Relaxed structures: C3S8

In C3S8 at 1 GPa, every S atom was replaced by O, Se or Te. Each began in the structure of C3S8, and the atoms and the lattice relaxed at 1 GPa within its symmetry.

C3S8 (P-1), at 1 GPa, relaxed in HSE06+D3 (VASP):
{"group": "P-1", "cell": {"a": 4.356, "b": 9.001, "c": 11.661, "alpha": 101.68, "beta": 96.57, "gamma": 92.42}, "sites": [["C", "2i", 0.2908, 0.1379, 0.204], ["C", "2i", 0.3261, 0.2082, 0.3198], ["C", "2i", 0.3567, 0.0306, 0.6885], ["S", "2i", 0.0681, 0.1946, 0.0884], ["S", "2i", 0.137, 0.163, 0.6557], ["S", "2i", 0.1521, 0.3711, 0.3827], ["S", "2i", 0.1621, 0.5589, 0.1757], ["S", "2i", 0.3145, 0.3802, 0.0645], ["S", "2i", 0.3906, 0.5449, 0.3357], ["S", "2i", 0.4436, 0.8777, 0.5861], ["S", "2i", 0.4773, 0.9721, 0.1712]]}

C3Se8 (P-1), at 1 GPa, relaxed in rVV10 (our DFT code):
{"group": "P-1", "cell": {"a": 4.373, "b": 9.718, "c": 12.11, "alpha": 103.81, "beta": 93.88, "gamma": 92.51}, "sites": [["C", "2i", 0.2634, 0.1291, 0.2096], ["C", "2i", 0.3107, 0.2006, 0.3207], ["C", "2i", 0.3496, 0.0407, 0.6918], ["Se", "2i", 0.0088, 0.8144, 0.9025], ["Se", "2i", 0.1134, 0.1789, 0.6575], ["Se", "2i", 0.1193, 0.3724, 0.3916], ["Se", "2i", 0.1592, 0.5757, 0.1639], ["Se", "2i", 0.3115, 0.3575, 0.0379], ["Se", "2i", 0.4314, 0.5606, 0.342], ["Se", "2i", 0.4323, 0.8785, 0.5791], ["Se", "2i", 0.4571, 0.9528, 0.1626]]}

C3Te8 (P-1), at 1 GPa, relaxed in r2SCAN+D3(BJ) (our DFT code):
{"group": "P-1", "cell": {"a": 4.572, "b": 10.601, "c": 13.17, "alpha": 105.16, "beta": 93.0, "gamma": 92.91}, "sites": [["C", "2i", 0.2479, 0.1236, 0.2173], ["C", "2i", 0.2918, 0.1889, 0.3197], ["C", "2i", 0.3595, 0.046, 0.6937], ["Te", "2i", 0.0497, 0.8138, 0.888], ["Te", "2i", 0.0881, 0.3628, 0.3942], ["Te", "2i", 0.1092, 0.185, 0.6575], ["Te", "2i", 0.1392, 0.582, 0.1623], ["Te", "2i", 0.3184, 0.3438, 0.0315], ["Te", "2i", 0.4372, 0.562, 0.3468], ["Te", "2i", 0.4385, 0.9443, 0.1612], ["Te", "2i", 0.4428, 0.8834, 0.5774]]}

C3Te8 (P-1), at 1 GPa, relaxed in rVV10 (our DFT code):
{"group": "P-1", "cell": {"a": 4.605, "b": 10.731, "c": 13.246, "alpha": 105.45, "beta": 93.11, "gamma": 92.7}, "sites": [["C", "2i", 0.2458, 0.1246, 0.2169], ["C", "2i", 0.2917, 0.1898, 0.3191], ["C", "2i", 0.354, 0.0449, 0.6947], ["Te", "2i", 0.0595, 0.8119, 0.8882], ["Te", "2i", 0.0844, 0.3652, 0.3935], ["Te", "2i", 0.0982, 0.184, 0.6588], ["Te", "2i", 0.15, 0.5852, 0.159], ["Te", "2i", 0.3231, 0.3398, 0.0252], ["Te", "2i", 0.4375, 0.8812, 0.5766], ["Te", "2i", 0.4417, 0.9447, 0.1586], ["Te", "2i", 0.451, 0.5656, 0.3486]]}
